Relaxed structures: MoTe2

Biaxial strain was applied to MoTe2 in the (11-20) plane. Positive strain is tensile. The atoms and the rest of the lattice relaxed, so that the only stress is the imposed one.

MoTe2 (P63/mmc), relaxed in r2SCAN+rVV10 (our DFT code):
{"group": "P6_3/mmc", "cell": {"a": 3.542, "c": 14.18}, "sites": [["Mo", "2c", "1/3", "2/3", 0.25], ["Te", "4f", "1/3", "2/3", 0.6234]]}

MoTe2 (P63/mmc), relaxed in LDA (VASP):
{"group": "P6_3/mmc", "cell": {"a": 3.477, "c": 13.783}, "sites": [["Mo", "2c", "1/3", "2/3", 0.25], ["Te", "4f", "1/3", "2/3", 0.6194]]}

MoTe2 (P63/mmc), -0.75% biaxial strain in the (11-20) plane, relaxed in r2SCAN+rVV10 (our DFT code):
{"group": "Cmcm", "cell": {"a": 3.552, "b": 6.089, "c": 14.075}, "sites": [["Mo", "4c", 0, 0.3335, 0.75], ["Te", "8f", 0, 0.3324, 0.1224]]}

MoTe2 (P63/mmc), -0.75% biaxial strain in the (11-20) plane, relaxed in rVV10 (our DFT code):
{"group": "Cmcm", "cell": {"a": 3.61, "b": 6.186, "c": 14.117}, "sites": [["Mo", "4c", 0, 0.3335, 0.75], ["Te", "8f", 0, 0.3324, 0.1207]]}

MoTe2 (P63/mmc), -0.75% biaxial strain in the (11-20) plane, relaxed in LDA (VASP):
{"group": "Cmcm", "cell": {"a": 3.487, "b": 5.977, "c": 13.681}, "sites": [["Mo", "4c", 0, 0.3333, 0.75], ["Te", "8f", 0, 0.3325, 0.1183]]}

MoTe2 (P63/mmc), +0.75% biaxial strain in the (11-20) plane, relaxed in r2SCAN+rVV10 (our DFT code):
{"group": "Cmcm", "cell": {"a": 3.534, "b": 6.181, "c": 14.288}, "sites": [["Mo", "4c", 0, 0.3326, 0.25], ["Te", "8f", 0, 0.3348, 0.6245]]}

MoTe2 (P63/mmc), +0.75% biaxial strain in the (11-20) plane, relaxed in rVV10 (our DFT code):
{"group": "Cmcm", "cell": {"a": 3.588, "b": 6.279, "c": 14.331}, "sites": [["Mo", "4c", 0, 0.333, 0.25], ["Te", "8f", 0, 0.3345, 0.6227]]}

MoTe2 (P63/mmc), +0.75% biaxial strain in the (11-20) plane, relaxed in LDA (VASP):
{"group": "Cmcm", "cell": {"a": 3.468, "b": 6.067, "c": 13.887}, "sites": [["Mo", "4c", 0, 0.3335, 0.25], ["Te", "8f", 0, 0.334, 0.6205]]}

MoTe2 (P63/mmc), +1.5% biaxial strain in the (11-20) plane, relaxed in r2SCAN+rVV10 (our DFT code):
{"group": "Cmcm", "cell": {"a": 3.526, "b": 6.227, "c": 14.394}, "sites": [["Mo", "4c", 0, 0.3324, 0.25], ["Te", "8f", 0, 0.3357, 0.6256]]}

MoTe2 (P63/mmc), +1.5% biaxial strain in the (11-20) plane, relaxed in rVV10 (our DFT code):
{"group": "Cmcm", "cell": {"a": 3.579, "b": 6.326, "c": 14.438}, "sites": [["Mo", "4c", 0, 0.3328, 0.25], ["Te", "8f", 0, 0.3353, 0.6238]]}

MoTe2 (P63/mmc), +1.5% biaxial strain in the (11-20) plane, relaxed in LDA (VASP):
{"group": "Cmcm", "cell": {"a": 3.461, "b": 6.113, "c": 13.991}, "sites": [["Mo", "4c", 0, 0.3336, 0.25], ["Te", "8f", 0, 0.3346, 0.6217]]}

MoTe2 (P63/mmc), +1.5% biaxial strain in the (11-20) plane, other dimensions held, relaxed in r2SCAN+rVV10 (our DFT code):
{"group": "Cmcm", "cell": {"a": 3.542, "b": 6.227, "c": 14.394}, "sites": [["Mo", "4c", 0, 0.334, 0.25], ["Te", "8f", 0, 0.3337, 0.6258]]}

MoTe2 (P63/mmc), +1.5% biaxial strain in the (11-20) plane, other dimensions held, relaxed in rVV10 (our DFT code):
{"group": "Cmcm", "cell": {"a": 3.598, "b": 6.326, "c": 14.438}, "sites": [["Mo", "4c", 0, 0.3325, 0.25], ["Te", "8f", 0, 0.3352, 0.624]]}

MoTe2 (P63/mmc), +1.5% biaxial strain in the (11-20) plane, other dimensions held, relaxed in LDA (VASP):
{"group": "Cmcm", "cell": {"a": 3.477, "b": 6.113, "c": 13.991}, "sites": [["Mo", "4c", 0, 0.3332, 0.25], ["Te", "8f", 0, 0.3346, 0.6219]]}
